Relaxed structures: MoReS3Se

Sheets with different numbers of (001) layers were taken from layered MoReS3Se, stacked as in the bulk. Indices refer to the conventional cell of the ordered crystal (P2/m). Each sheet stands free in vacuum, and its atoms and in-plane lattice relaxed.

MoReS3Se (P2/m), relaxed in rVV10:
{"group": "P2/m", "cell": {"a": 5.666, "b": 3.207, "c": 12.588, "beta": 90.02}, "sites": [["Mo", "2m", 0.3132, 0, 0.2557], ["Re", "2n", 0.1403, 0.5, 0.7438], ["S", "2m", 0.3318, 0, 0.6275], ["S", "2n", 0.1676, 0.5, 0.1259], ["S", "2n", 0.1694, 0.5, 0.3859], ["Se", "2m", 0.3333, 0, 0.879]]}

A sheet of MoReS3Se (P2/m), 1 layer, relaxed in r2SCAN+D3(BJ):
6
Lattice="5.611 0 0 0 3.1567 0 0 0 16.3334" pbc="T T F"
Se 1.873 0 6.548
S 4.665 1.578 6.58
Mo 3.862 0 8.192
Re 0.775 1.578 8.193
S 1.863 0 9.63
S 4.665 1.578 9.811

A sheet of MoReS3Se (P2/m), 1 layer, relaxed in rVV10:
6
Lattice="5.6885 0 0 0 3.1919 0 0 0 16.3334" pbc="T T F"
Se 1.902 0 6.514
S 4.728 1.596 6.551
Mo 3.919 0 8.194
Re 0.779 1.596 8.197
S 1.892 0 9.653
S 4.726 1.596 9.845

A sheet of MoReS3Se (P2/m), 2 layers, relaxed in r2SCAN+D3(BJ):
12
Lattice="5.5996 0 0 0 3.1574 0 0 0 22.5418" pbc="T T F"
Se 1.863 0 6.564
S 4.653 1.579 6.598
Mo 3.848 0 8.206
Re 0.774 1.579 8.212
S 1.856 0 9.652
S 4.65 1.579 9.824
S 0.95 1.579 12.717
S 3.744 0 12.89
Mo 1.752 0 14.336
Re 4.826 1.579 14.33
S 0.946 1.579 15.944
Se 3.737 0 15.978

A sheet of MoReS3Se (P2/m), 2 layers, relaxed in rVV10:
12
Lattice="5.6802 0 0 0 3.1957 0 0 0 22.5418" pbc="T T F"
Se 1.899 0 6.505
S 4.725 1.598 6.544
Mo 3.913 0 8.184
Re 0.785 1.598 8.192
S 1.892 0 9.652
S 4.721 1.598 9.835
S 0.96 1.598 12.707
S 3.789 0 12.889
Mo 1.767 0 14.358
Re 4.896 1.598 14.35
Se 3.782 0 16.037
S 0.956 1.598 15.998

A sheet of MoReS3Se (P2/m), 3 layers, relaxed in r2SCAN+D3(BJ):
18
Lattice="5.5944 0 0 0 3.1614 0 0 0 28.9153" pbc="T T F"
Se 1.865 0 6.59
S 4.653 1.581 6.623
Mo 3.849 0 8.232
Re 0.777 1.581 8.237
S 1.858 0 9.677
S 4.649 1.581 9.849
S 0.94 1.581 12.744
S 3.736 0 12.905
Re 4.802 1.581 14.347
Mo 1.751 0 14.353
Se 3.728 0 16.004
S 0.933 1.581 15.954
Se 1.869 0 19.078
S 4.659 1.581 19.124
Mo 3.849 0 20.731
Re 0.787 1.581 20.733
S 1.859 0 22.173
S 4.656 1.581 22.343

A sheet of MoReS3Se (P2/m), 3 layers, relaxed in rVV10:
18
Lattice="5.672 0 0 0 3.2021 0 0 0 28.9153" pbc="T T F"
Se 1.91 0 6.507
S 4.733 1.601 6.546
Mo 3.922 0 8.185
Re 0.799 1.601 8.193
S 1.903 0 9.653
S 4.727 1.601 9.834
S 0.958 1.601 12.706
S 3.789 0 12.874
Mo 1.777 0 14.346
Re 4.874 1.601 14.339
Se 3.781 0 16.041
S 0.949 1.601 15.979
Se 1.878 0 19.091
S 4.704 1.601 19.15
Mo 3.883 0 20.788
Re 0.777 1.601 20.79
S 1.867 0 22.25
S 4.698 1.601 22.427

A sheet of MoReS3Se (P2/m), 4 layers, relaxed in r2SCAN+D3(BJ):
24
Lattice="5.5936 0 0 0 3.1611 0 0 0 35.1237" pbc="T T F"
Se 1.866 0 6.617
S 4.654 1.581 6.65
Mo 3.85 0 8.258
Re 0.778 1.581 8.264
S 1.859 0 9.704
S 4.65 1.581 9.876
S 0.941 1.581 12.768
S 3.736 0 12.929
Mo 1.751 0 14.377
Re 4.803 1.581 14.371
Se 3.729 0 16.028
S 0.934 1.581 15.979
Se 1.866 0 19.096
S 4.66 1.581 19.145
Mo 3.843 0 20.746
Re 0.791 1.581 20.752
S 1.858 0 22.195
S 4.653 1.581 22.356
S 0.945 1.581 25.248
S 3.735 0 25.42
Mo 1.744 0 26.866
Re 4.816 1.581 26.86
Se 3.728 0 28.507
S 0.94 1.581 28.474

A sheet of MoReS3Se (P2/m), 4 layers, relaxed in rVV10:
24
Lattice="5.6729 0 0 0 3.2019 0 0 0 35.1237" pbc="T T F"
Se 1.909 0 6.517
S 4.732 1.601 6.556
Mo 3.921 0 8.195
Re 0.797 1.601 8.203
S 1.902 0 9.663
S 4.726 1.601 9.845
S 0.965 1.601 12.71
S 3.796 0 12.877
Mo 1.785 0 14.349
Re 4.882 1.601 14.342
Se 3.788 0 16.043
S 0.956 1.601 15.981
Se 1.885 0 19.081
S 4.717 1.601 19.142
Mo 3.889 0 20.775
Re 0.792 1.601 20.782
S 1.877 0 22.247
S 4.708 1.601 22.414
S 0.947 1.601 25.279
S 3.772 0 25.46
Mo 1.752 0 26.929
Re 4.876 1.601 26.921
Se 3.765 0 28.606
S 0.942 1.601 28.568
